Relaxed structures: Sc3UCo6Ge2

Biaxial strain was applied to Sc3UCo6Ge2 in the (0001) plane. Positive strain is tensile. The atoms and the rest of the lattice relaxed, so that the only stress is the imposed one.

Sc3UCo6Ge2 (P3m1), relaxed in r2SCAN:
{"group": "P3m1", "cell": {"a": 5.047, "c": 7.566}, "sites": [["Co", "3d", 0.1629, 0.3258, 0.757], ["Co", "3d", 0.5042, 0.0085, 0.2456], ["Ge", "1b", "1/3", "2/3", 0.4975], ["Ge", "1b", "1/3", "2/3", 0.9994], ["Sc", "1a", 0, 0, 0.4466], ["Sc", "1c", "2/3", "1/3", 0.5581], ["Sc", "1c", "2/3", "1/3", 0.9298], ["U", "1a", 0, 0, 0.0609]]}

Sc3UCo6Ge2 (P3m1), relaxed in PBEsol+SOC:
{"group": "P3m1", "cell": {"a": 5.008, "c": 7.552}, "sites": [["Co", "3d", 0.1617, 0.3235, 0.7555], ["Co", "3d", 0.5043, 0.0086, 0.2456], ["Ge", "1b", "1/3", "2/3", 0.4987], ["Ge", "1b", "1/3", "2/3", 0.9977], ["Sc", "1a", 0, 0, 0.4461], ["Sc", "1c", "2/3", "1/3", 0.5585], ["Sc", "1c", "2/3", "1/3", 0.9288], ["U", "1a", 0, 0, 0.067]]}

Sc3UCo6Ge2 (P3m1), relaxed in r2SCAN+SOC:
{"group": "P3m1", "cell": {"a": 5.044, "c": 7.577}, "sites": [["Co", "3d", 0.1628, 0.3255, 0.7563], ["Co", "3d", 0.5042, 0.0083, 0.2454], ["Ge", "1b", "1/3", "2/3", 0.4977], ["Ge", "1b", "1/3", "2/3", 0.9986], ["Sc", "1a", 0, 0, 0.4479], ["Sc", "1c", "2/3", "1/3", 0.5579], ["Sc", "1c", "2/3", "1/3", 0.9293], ["U", "1a", 0, 0, 0.0635]]}

Sc3UCo6Ge2 (P3m1), relaxed in HISS:
{"group": "P3m1", "cell": {"a": 5.099, "c": 7.318}, "sites": [["Co", "3d", 0.1636, 0.3271, 0.7629], ["Co", "3d", 0.5033, 0.0066, 0.2456], ["Ge", "1b", "1/3", "2/3", 0.0037], ["Ge", "1b", "1/3", "2/3", 0.4964], ["Sc", "1a", 0, 0, 0.4488], ["Sc", "1c", "2/3", "1/3", 0.549], ["Sc", "1c", "2/3", "1/3", 0.9311], ["U", "1a", 0, 0, 0.0455]]}

Sc3UCo6Ge2 (P3m1), +1% biaxial strain in the (0001) plane, relaxed in r2SCAN:
{"group": "P3m1", "cell": {"a": 5.098, "c": 7.508}, "sites": [["Co", "3d", 0.1628, 0.3257, 0.758], ["Co", "3d", 0.5049, 0.0097, 0.2459], ["Ge", "1b", "1/3", "2/3", 0.0008], ["Ge", "1b", "1/3", "2/3", 0.4971], ["Sc", "1a", 0, 0, 0.4457], ["Sc", "1c", "2/3", "1/3", 0.5576], ["Sc", "1c", "2/3", "1/3", 0.9313], ["U", "1a", 0, 0, 0.056]]}

Sc3UCo6Ge2 (P3m1), +1% biaxial strain in the (0001) plane, relaxed in PBEsol:
{"group": "P3m1", "cell": {"a": 5.061, "c": 7.482}, "sites": [["Co", "3d", 0.1619, 0.3238, 0.7572], ["Co", "3d", 0.505, 0.01, 0.2458], ["Ge", "1b", "1/3", "2/3", 0.4982], ["Ge", "1b", "1/3", "2/3", 0.9998], ["Sc", "1a", 0, 0, 0.4444], ["Sc", "1c", "2/3", "1/3", 0.5578], ["Sc", "1c", "2/3", "1/3", 0.9302], ["U", "1a", 0, 0, 0.0605]]}

Sc3UCo6Ge2 (P3m1), +1% biaxial strain in the (0001) plane, relaxed in PBEsol+SOC:
{"group": "P3m1", "cell": {"a": 5.058, "c": 7.494}, "sites": [["Co", "3d", 0.1617, 0.3235, 0.7563], ["Co", "3d", 0.5049, 0.0098, 0.2457], ["Ge", "1b", "1/3", "2/3", 0.4984], ["Ge", "1b", "1/3", "2/3", 0.9989], ["Sc", "1a", 0, 0, 0.4458], ["Sc", "1c", "2/3", "1/3", 0.5576], ["Sc", "1c", "2/3", "1/3", 0.9299], ["U", "1a", 0, 0, 0.0631]]}

Sc3UCo6Ge2 (P3m1), +1% biaxial strain in the (0001) plane, relaxed in HSE06:
{"group": "P3m1", "cell": {"a": 5.132, "c": 7.368}, "sites": [["Co", "3d", 0.1632, 0.3264, 0.7622], ["Co", "3d", 0.5043, 0.0086, 0.2456], ["Ge", "1b", "1/3", "2/3", 0.0038], ["Ge", "1b", "1/3", "2/3", 0.496], ["Sc", "1a", 0, 0, 0.4472], ["Sc", "1c", "2/3", "1/3", 0.5518], ["Sc", "1c", "2/3", "1/3", 0.9335], ["U", "1a", 0, 0, 0.0443]]}

Sc3UCo6Ge2 (P3m1), +1% biaxial strain in the (0001) plane, relaxed in HISS:
{"group": "P3m1", "cell": {"a": 5.148, "c": 7.253}, "sites": [["Co", "3d", 0.1627, 0.3253, 0.7639], ["Co", "3d", 0.5041, 0.0082, 0.2478], ["Ge", "1b", "1/3", "2/3", 0.0067], ["Ge", "1b", "1/3", "2/3", 0.4955], ["Sc", "1a", 0, 0, 0.4369], ["Sc", "1c", "2/3", "1/3", 0.5526], ["Sc", "1c", "2/3", "1/3", 0.939], ["U", "1a", 0, 0, 0.0343]]}

Sc3UCo6Ge2 (P3m1), +2% biaxial strain in the (0001) plane, relaxed in r2SCAN:
{"group": "P3m1", "cell": {"a": 5.148, "c": 7.454}, "sites": [["Co", "3d", 0.1627, 0.3254, 0.7589], ["Co", "3d", 0.5054, 0.0109, 0.2463], ["Ge", "1b", "1/3", "2/3", 0.0022], ["Ge", "1b", "1/3", "2/3", 0.4967], ["Sc", "1a", 0, 0, 0.4443], ["Sc", "1c", "2/3", "1/3", 0.557], ["Sc", "1c", "2/3", "1/3", 0.933], ["U", "1a", 0, 0, 0.0512]]}

Sc3UCo6Ge2 (P3m1), +2% biaxial strain in the (0001) plane, relaxed in PBEsol:
{"group": "P3m1", "cell": {"a": 5.111, "c": 7.427}, "sites": [["Co", "3d", 0.1618, 0.3237, 0.7582], ["Co", "3d", 0.5056, 0.0112, 0.2461], ["Ge", "1b", "1/3", "2/3", 0.0012], ["Ge", "1b", "1/3", "2/3", 0.4979], ["Sc", "1a", 0, 0, 0.4434], ["Sc", "1c", "2/3", "1/3", 0.5572], ["Sc", "1c", "2/3", "1/3", 0.9316], ["U", "1a", 0, 0, 0.0559]]}

Sc3UCo6Ge2 (P3m1), +2% biaxial strain in the (0001) plane, relaxed in PBEsol+SOC:
{"group": "P3m1", "cell": {"a": 5.109, "c": 7.439}, "sites": [["Co", "3d", 0.1617, 0.3234, 0.7571], ["Co", "3d", 0.5054, 0.0108, 0.2459], ["Ge", "1b", "1/3", "2/3", 0.0001], ["Ge", "1b", "1/3", "2/3", 0.4981], ["Sc", "1a", 0, 0, 0.4454], ["Sc", "1c", "2/3", "1/3", 0.5567], ["Sc", "1c", "2/3", "1/3", 0.9312], ["U", "1a", 0, 0, 0.0593]]}

Sc3UCo6Ge2 (P3m1), +2% biaxial strain in the (0001) plane, relaxed in HSE06:
{"group": "P3m1", "cell": {"a": 5.182, "c": 7.309}, "sites": [["Co", "3d", 0.1624, 0.3248, 0.7634], ["Co", "3d", 0.5049, 0.0098, 0.2475], ["Ge", "1b", "1/3", "2/3", 0.0065], ["Ge", "1b", "1/3", "2/3", 0.4954], ["Sc", "1a", 0, 0, 0.4372], ["Sc", "1c", "2/3", "1/3", 0.5541], ["Sc", "1c", "2/3", "1/3", 0.9399], ["U", "1a", 0, 0, 0.0342]]}

Sc3UCo6Ge2 (P3m1), +2% biaxial strain in the (0001) plane, relaxed in HISS:
{"group": "P3m1", "cell": {"a": 5.199, "c": 7.206}, "sites": [["Co", "3d", 0.162, 0.3241, 0.764], ["Co", "3d", 0.5041, 0.0083, 0.2483], ["Ge", "1b", "1/3", "2/3", 0.007], ["Ge", "1b", "1/3", "2/3", 0.4954], ["Sc", "1a", 0, 0, 0.435], ["Sc", "1c", "2/3", "1/3", 0.5517], ["Sc", "1c", "2/3", "1/3", 0.9424], ["U", "1a", 0, 0, 0.0316]]}

Sc3UCo6Ge2 (P3m1), +3% biaxial strain in the (0001) plane, relaxed in r2SCAN:
{"group": "P3m1", "cell": {"a": 5.199, "c": 7.402}, "sites": [["Co", "3d", 0.1624, 0.3249, 0.7598], ["Co", "3d", 0.5059, 0.0119, 0.2467], ["Ge", "1b", "1/3", "2/3", 0.0034], ["Ge", "1b", "1/3", "2/3", 0.4963], ["Sc", "1a", 0, 0, 0.4428], ["Sc", "1c", "2/3", "1/3", 0.5563], ["Sc", "1c", "2/3", "1/3", 0.935], ["U", "1a", 0, 0, 0.0467]]}

Sc3UCo6Ge2 (P3m1), +3% biaxial strain in the (0001) plane, relaxed in PBEsol:
{"group": "P3m1", "cell": {"a": 5.161, "c": 7.374}, "sites": [["Co", "3d", 0.1617, 0.3233, 0.759], ["Co", "3d", 0.5061, 0.0123, 0.2465], ["Ge", "1b", "1/3", "2/3", 0.0023], ["Ge", "1b", "1/3", "2/3", 0.4975], ["Sc", "1a", 0, 0, 0.4423], ["Sc", "1c", "2/3", "1/3", 0.5563], ["Sc", "1c", "2/3", "1/3", 0.9333], ["U", "1a", 0, 0, 0.0517]]}

Sc3UCo6Ge2 (P3m1), +3% biaxial strain in the (0001) plane, relaxed in PBEsol+SOC:
{"group": "P3m1", "cell": {"a": 5.159, "c": 7.387}, "sites": [["Co", "3d", 0.1616, 0.3232, 0.7579], ["Co", "3d", 0.5059, 0.0118, 0.2462], ["Ge", "1b", "1/3", "2/3", 0.0011], ["Ge", "1b", "1/3", "2/3", 0.4978], ["Sc", "1a", 0, 0, 0.4449], ["Sc", "1c", "2/3", "1/3", 0.5558], ["Sc", "1c", "2/3", "1/3", 0.9325], ["U", "1a", 0, 0, 0.0557]]}

Sc3UCo6Ge2 (P3m1), +3% biaxial strain in the (0001) plane, relaxed in r2SCAN+SOC:
{"group": "P3m1", "cell": {"a": 5.196, "c": 7.415}, "sites": [["Co", "3d", 0.1625, 0.325, 0.7587], ["Co", "3d", 0.5056, 0.0113, 0.2461], ["Ge", "1b", "1/3", "2/3", 0.002], ["Ge", "1b", "1/3", "2/3", 0.4967], ["Sc", "1a", 0, 0, 0.4463], ["Sc", "1c", "2/3", "1/3", 0.5553], ["Sc", "1c", "2/3", "1/3", 0.9335], ["U", "1a", 0, 0, 0.0516]]}

Sc3UCo6Ge2 (P3m1), +3% biaxial strain in the (0001) plane, relaxed in HSE06:
{"group": "P3m1", "cell": {"a": 5.233, "c": 7.261}, "sites": [["Co", "3d", 0.1618, 0.3235, 0.7638], ["Co", "3d", 0.5051, 0.0102, 0.2482], ["Ge", "1b", "1/3", "2/3", 0.0072], ["Ge", "1b", "1/3", "2/3", 0.4952], ["Sc", "1a", 0, 0, 0.4344], ["Sc", "1c", "2/3", "1/3", 0.5534], ["Sc", "1c", "2/3", "1/3", 0.9433], ["U", "1a", 0, 0, 0.0304]]}

Sc3UCo6Ge2 (P3m1), +3% biaxial strain in the (0001) plane, relaxed in HISS:
{"group": "P3m1", "cell": {"a": 5.25, "c": 7.163}, "sites": [["Co", "3d", 0.1613, 0.3226, 0.764], ["Co", "3d", 0.504, 0.008, 0.2486], ["Ge", "1b", "1/3", "2/3", 0.0069], ["Ge", "1b", "1/3", "2/3", 0.4956], ["Sc", "1a", 0, 0, 0.4338], ["Sc", "1c", "2/3", "1/3", 0.5505], ["Sc", "1c", "2/3", "1/3", 0.9458], ["U", "1a", 0, 0, 0.0296]]}

Sc3UCo6Ge2 (P3m1), +3% biaxial strain in the (0001) plane, other dimensions held, relaxed in r2SCAN:
{"group": "P3m1", "cell": {"a": 5.199, "c": 7.567}, "sites": [["Co", "3d", 0.1629, 0.3259, 0.7605], ["Co", "3d", 0.5055, 0.0111, 0.2456], ["Ge", "1b", "1/3", "2/3", 0.0031], ["Ge", "1b", "1/3", "2/3", 0.4957], ["Sc", "1a", 0, 0, 0.4451], ["Sc", "1c", "2/3", "1/3", 0.5558], ["Sc", "1c", "2/3", "1/3", 0.9337], ["U", "1a", 0, 0, 0.0481]]}

Sc3UCo6Ge2 (P3m1), +3% biaxial strain in the (0001) plane, other dimensions held, relaxed in PBEsol:
{"group": "P3m1", "cell": {"a": 5.161, "c": 7.541}, "sites": [["Co", "3d", 0.1621, 0.3242, 0.7596], ["Co", "3d", 0.5056, 0.0113, 0.2454], ["Ge", "1b", "1/3", "2/3", 0.0019], ["Ge", "1b", "1/3", "2/3", 0.4971], ["Sc", "1a", 0, 0, 0.4444], ["Sc", "1c", "2/3", "1/3", 0.5559], ["Sc", "1c", "2/3", "1/3", 0.9324], ["U", "1a", 0, 0, 0.0531]]}

Sc3UCo6Ge2 (P3m1), +3% biaxial strain in the (0001) plane, other dimensions held, relaxed in PBEsol+SOC:
{"group": "P3m1", "cell": {"a": 5.159, "c": 7.551}, "sites": [["Co", "3d", 0.1619, 0.3238, 0.7583], ["Co", "3d", 0.5054, 0.0108, 0.2453], ["Ge", "1b", "1/3", "2/3", 0.0006], ["Ge", "1b", "1/3", "2/3", 0.4975], ["Sc", "1a", 0, 0, 0.4466], ["Sc", "1c", "2/3", "1/3", 0.5554], ["Sc", "1c", "2/3", "1/3", 0.9318], ["U", "1a", 0, 0, 0.0574]]}

Sc3UCo6Ge2 (P3m1), +3% biaxial strain in the (0001) plane, other dimensions held, relaxed in HSE06:
{"group": "P3m1", "cell": {"a": 5.233, "c": 7.427}, "sites": [["Co", "3d", 0.1623, 0.3246, 0.7664], ["Co", "3d", 0.5051, 0.0102, 0.2472], ["Ge", "1b", "1/3", "2/3", 0.0086], ["Ge", "1b", "1/3", "2/3", 0.4934], ["Sc", "1a", 0, 0, 0.4354], ["Sc", "1c", "2/3", "1/3", 0.5518], ["Sc", "1c", "2/3", "1/3", 0.9416], ["U", "1a", 0, 0, 0.0282]]}

Sc3UCo6Ge2 (P3m1), +3% biaxial strain in the (0001) plane, other dimensions held, relaxed in HISS:
{"group": "P3m1", "cell": {"a": 5.25, "c": 7.32}, "sites": [["Co", "3d", 0.1618, 0.3237, 0.7669], ["Co", "3d", 0.5041, 0.0082, 0.2478], ["Ge", "1b", "1/3", "2/3", 0.0086], ["Ge", "1b", "1/3", "2/3", 0.4934], ["Sc", "1a", 0, 0, 0.4344], ["Sc", "1c", "2/3", "1/3", 0.5491], ["Sc", "1c", "2/3", "1/3", 0.944], ["U", "1a", 0, 0, 0.0265]]}
